Relaxed structures: LaAs3O8

Hydrostatic pressure was applied to LaAs3O8. The atoms and the lattice relaxed at each pressure.

LaAs3O8 (Cm), at 3 GPa, relaxed in PBEsol (VASP):
{"group": "Cm", "cell": {"a": 13.405, "b": 3.804, "c": 5.281, "beta": 93.84}, "sites": [["As", "2a", 0.0867, 0.5, 0.2931], ["As", "2a", 0.3163, 0.5, 0.3636], ["As", "2a", 0.4097, 0, 0.773], ["La", "2a", 0.1596, 0, 0.8284], ["O", "2a", 0.0313, 0.5, 0.945], ["O", "2a", 0.0955, 0, 0.2758], ["O", "2a", 0.1838, 0.5, 0.5565], ["O", "2a", 0.1981, 0.5, 0.1087], ["O", "2a", 0.3038, 0, 0.5278], ["O", "2a", 0.3307, 0, 0.0171], ["O", "2a", 0.4056, 0.5, 0.7192], ["O", "2a", 0.4791, 0, 0.4586]]}

LaAs3O8 (Cm), at 3 GPa, relaxed in LDA (CP2K):
{"group": "Cm", "cell": {"a": 13.246, "b": 3.805, "c": 5.232, "beta": 93.9}, "sites": [["As", "2a", 0.0876, 0.5, 0.2951], ["As", "2a", 0.3188, 0.5, 0.3605], ["As", "2a", 0.4082, 0, 0.7758], ["La", "2a", 0.1558, 0, 0.8249], ["O", "2a", 0.0315, 0.5, 0.9428], ["O", "2a", 0.0968, 0, 0.2798], ["O", "2a", 0.1845, 0.5, 0.5587], ["O", "2a", 0.1982, 0.5, 0.1066], ["O", "2a", 0.3032, 0, 0.528], ["O", "2a", 0.3299, 0, 0.021], ["O", "2a", 0.4076, 0.5, 0.7197], ["O", "2a", 0.4779, 0, 0.4538]]}
